Relaxed structures: Pt2Al3

Biaxial strain was applied to Pt2Al3 in the (0001) plane. Positive strain is tensile. The atoms and the rest of the lattice relaxed, so that the only stress is the imposed one.

Pt2Al3 (P-3m1), relaxed in vdW-DF-C09 (SIESTA):
{"group": "P-3m1", "cell": {"a": 4.237, "c": 5.222}, "sites": [["Al", "1a", 0, 0, 0], ["Al", "2d", "1/3", "2/3", 0.6468], ["Pt", "2d", "1/3", "2/3", 0.1648]]}

Pt2Al3 (P-3m1), -3% biaxial strain in the (0001) plane, relaxed in PBEsol (our DFT code):
{"group": "P-3m1", "cell": {"a": 4.081, "c": 5.31}, "sites": [["Al", "1a", 0, 0, 0], ["Al", "2d", "1/3", "2/3", 0.6429], ["Pt", "2d", "1/3", "2/3", 0.1687]]}

Pt2Al3 (P-3m1), -3% biaxial strain in the (0001) plane, relaxed in PW91 (GPAW):
{"group": "P-3m1", "cell": {"a": 4.119, "c": 5.379}, "sites": [["Al", "1a", 0, 0, 0], ["Al", "2d", "1/3", "2/3", 0.6428], ["Pt", "2d", "1/3", "2/3", 0.1722]]}

Pt2Al3 (P-3m1), -3% biaxial strain in the (0001) plane, relaxed in vdW-DF-C09 (SIESTA):
{"group": "P-3m1", "cell": {"a": 4.11, "c": 5.351}, "sites": [["Al", "1a", 0, 0, 0], ["Al", "2d", "1/3", "2/3", 0.6433], ["Pt", "2d", "1/3", "2/3", 0.1689]]}

Pt2Al3 (P-3m1), -1.5% biaxial strain in the (0001) plane, relaxed in PBEsol (our DFT code):
{"group": "P-3m1", "cell": {"a": 4.144, "c": 5.242}, "sites": [["Al", "1a", 0, 0, 0], ["Al", "2d", "1/3", "2/3", 0.6449], ["Pt", "2d", "1/3", "2/3", 0.1666]]}

Pt2Al3 (P-3m1), -1.5% biaxial strain in the (0001) plane, relaxed in PW91 (GPAW):
{"group": "P-3m1", "cell": {"a": 4.182, "c": 5.307}, "sites": [["Al", "1a", 0, 0, 0], ["Al", "2d", "1/3", "2/3", 0.645], ["Pt", "2d", "1/3", "2/3", 0.1699]]}

Pt2Al3 (P-3m1), -1.5% biaxial strain in the (0001) plane, relaxed in vdW-DF-C09 (SIESTA):
{"group": "P-3m1", "cell": {"a": 4.174, "c": 5.285}, "sites": [["Al", "1a", 0, 0, 0], ["Al", "2d", "1/3", "2/3", 0.6452], ["Pt", "2d", "1/3", "2/3", 0.1669]]}

Pt2Al3 (P-3m1), +1.5% biaxial strain in the (0001) plane, relaxed in PBEsol (our DFT code):
{"group": "P-3m1", "cell": {"a": 4.27, "c": 5.131}, "sites": [["Al", "1a", 0, 0, 0], ["Al", "2d", "1/3", "2/3", 0.6477], ["Pt", "2d", "1/3", "2/3", 0.1625]]}

Pt2Al3 (P-3m1), +1.5% biaxial strain in the (0001) plane, relaxed in PW91 (GPAW):
{"group": "P-3m1", "cell": {"a": 4.31, "c": 5.188}, "sites": [["Al", "1a", 0, 0, 0], ["Al", "2d", "1/3", "2/3", 0.6482], ["Pt", "2d", "1/3", "2/3", 0.1654]]}

Pt2Al3 (P-3m1), +1.5% biaxial strain in the (0001) plane, relaxed in vdW-DF-C09 (SIESTA):
{"group": "P-3m1", "cell": {"a": 4.301, "c": 5.175}, "sites": [["Al", "1a", 0, 0, 0], ["Al", "2d", "1/3", "2/3", 0.6478], ["Pt", "2d", "1/3", "2/3", 0.1631]]}

Pt2Al3 (P-3m1), +3% biaxial strain in the (0001) plane, relaxed in PBEsol (our DFT code):
{"group": "P-3m1", "cell": {"a": 4.333, "c": 5.091}, "sites": [["Al", "1a", 0, 0, 0], ["Al", "2d", "1/3", "2/3", 0.6485], ["Pt", "2d", "1/3", "2/3", 0.1609]]}

Pt2Al3 (P-3m1), +3% biaxial strain in the (0001) plane, relaxed in PW91 (GPAW):
{"group": "P-3m1", "cell": {"a": 4.373, "c": 5.146}, "sites": [["Al", "1a", 0, 0, 0], ["Al", "2d", "1/3", "2/3", 0.6491], ["Pt", "2d", "1/3", "2/3", 0.1637]]}

Pt2Al3 (P-3m1), +3% biaxial strain in the (0001) plane, relaxed in r2SCAN (our DFT code):
{"group": "P-3m1", "cell": {"a": 4.339, "c": 5.101}, "sites": [["Al", "1a", 0, 0, 0], ["Al", "2d", "1/3", "2/3", 0.6492], ["Pt", "2d", "1/3", "2/3", 0.1628]]}

Pt2Al3 (P-3m1), +3% biaxial strain in the (0001) plane, relaxed in vdW-DF-C09 (SIESTA):
{"group": "P-3m1", "cell": {"a": 4.365, "c": 5.135}, "sites": [["Al", "1a", 0, 0, 0], ["Al", "2d", "1/3", "2/3", 0.6488], ["Pt", "2d", "1/3", "2/3", 0.1615]]}

Pt2Al3 (P-3m1), +3% biaxial strain in the (0001) plane, other dimensions held, relaxed in PBEsol (our DFT code):
{"group": "P-3m1", "cell": {"a": 4.333, "c": 5.178}, "sites": [["Al", "1a", 0, 0, 0], ["Al", "2d", "1/3", "2/3", 0.6487], ["Pt", "2d", "1/3", "2/3", 0.1624]]}

Pt2Al3 (P-3m1), +3% biaxial strain in the (0001) plane, other dimensions held, relaxed in PW91 (GPAW):
{"group": "P-3m1", "cell": {"a": 4.373, "c": 5.238}, "sites": [["Al", "1a", 0, 0, 0], ["Al", "2d", "1/3", "2/3", 0.6492], ["Pt", "2d", "1/3", "2/3", 0.1657]]}

Pt2Al3 (P-3m1), +3% biaxial strain in the (0001) plane, other dimensions held, relaxed in vdW-DF-C09 (SIESTA):
{"group": "P-3m1", "cell": {"a": 4.365, "c": 5.222}, "sites": [["Al", "1a", 0, 0, 0], ["Al", "2d", "1/3", "2/3", 0.6489], ["Pt", "2d", "1/3", "2/3", 0.163]]}
